Relaxed structures: Sr2Pb2ZrSnTi2O12

Biaxial strain was applied to Sr2Pb2ZrSnTi2O12 in the (110) plane. Positive strain is tensile. Indices refer to the conventional cell of the ordered crystal (I4mm). On the tetragonal axes of the simpler crystal in which Sn and Zr aren't told apart, (110) is of the type {100}. The atoms and the rest of the lattice relaxed, so that the only stress is the imposed one.

Sr2Pb2ZrSnTi2O12 (I4mm), -1% biaxial strain in the (110) plane, relaxed in PBEsol (VASP):
{"group": "Fmm2", "cell": {"a": 7.911, "b": 8.049, "c": 16.117}, "sites": [["O", "4a", 0, 0, 0.0094], ["O", "4a", 0, 0, 0.2703], ["O", "4a", 0, 0, 0.5075], ["O", "4a", 0, 0, 0.7713], ["O", "8c", 0, 0.2491, 0.1495], ["O", "8c", 0, 0.2497, 0.389], ["O", "8d", 0.2489, 0, 0.1524], ["O", "8d", 0.2498, 0, 0.3896], ["Pb", "8b", 0.25, 0.25, 0.4943], ["Sn", "4a", 0, 0, 0.1357], ["Sr", "8b", 0.25, 0.25, 0.2583], ["Ti", "4a", 0, 0, 0.3829], ["Ti", "4a", 0, 0, 0.8838], ["Zr", "4a", 0, 0, 0.6328]]}

Sr2Pb2ZrSnTi2O12 (I4mm), -2% biaxial strain in the (110) plane, relaxed in PBEsol (VASP):
{"group": "Fmm2", "cell": {"a": 7.832, "b": 8.105, "c": 15.954}, "sites": [["O", "4a", 0, 0, 0.0092], ["O", "4a", 0, 0, 0.2696], ["O", "4a", 0, 0, 0.5072], ["O", "4a", 0, 0, 0.7706], ["O", "8c", 0, 0.2491, 0.1473], ["O", "8c", 0, 0.2498, 0.3884], ["O", "8d", 0.2488, 0, 0.1531], ["O", "8d", 0.2498, 0, 0.3896], ["Pb", "8b", 0.25, 0.25, 0.4957], ["Sn", "4a", 0, 0, 0.136], ["Sr", "8b", 0.25, 0.25, 0.2593], ["Ti", "4a", 0, 0, 0.3832], ["Ti", "4a", 0, 0, 0.8842], ["Zr", "4a", 0, 0, 0.6332]]}

Sr2Pb2ZrSnTi2O12 (I4mm), -3% biaxial strain in the (110) plane, relaxed in PBEsol (VASP):
{"group": "Fmm2", "cell": {"a": 7.752, "b": 8.164, "c": 15.791}, "sites": [["O", "4a", 0, 0, 0.009], ["O", "4a", 0, 0, 0.2691], ["O", "4a", 0, 0, 0.5068], ["O", "4a", 0, 0, 0.7701], ["O", "8c", 0, 0.2492, 0.1453], ["O", "8c", 0, 0.2498, 0.3878], ["O", "8d", 0.2487, 0, 0.154], ["O", "8d", 0.2499, 0, 0.3895], ["Pb", "8b", 0.25, 0.25, 0.497], ["Sn", "4a", 0, 0, 0.1361], ["Sr", "8b", 0.25, 0.25, 0.2601], ["Ti", "4a", 0, 0, 0.3834], ["Ti", "4a", 0, 0, 0.8845], ["Zr", "4a", 0, 0, 0.6335]]}

Sr2Pb2ZrSnTi2O12 (I4mm), -3% biaxial strain in the (110) plane, other dimensions held, relaxed in PBEsol (VASP):
{"group": "Fmm2", "cell": {"a": 7.752, "b": 7.991, "c": 15.791}, "sites": [["O", "4a", 0, 0, 0.0089], ["O", "4a", 0, 0, 0.2688], ["O", "4a", 0, 0, 0.5066], ["O", "4a", 0, 0, 0.7697], ["O", "8c", 0, 0.2489, 0.1464], ["O", "8c", 0, 0.2499, 0.3879], ["O", "8d", 0.2488, 0, 0.1532], ["O", "8d", 0.2499, 0, 0.3892], ["Pb", "8b", 0.25, 0.25, 0.4978], ["Sn", "4a", 0, 0, 0.1358], ["Sr", "8b", 0.25, 0.25, 0.2606], ["Ti", "4a", 0, 0, 0.383], ["Ti", "4a", 0, 0, 0.8841], ["Zr", "4a", 0, 0, 0.6331]]}
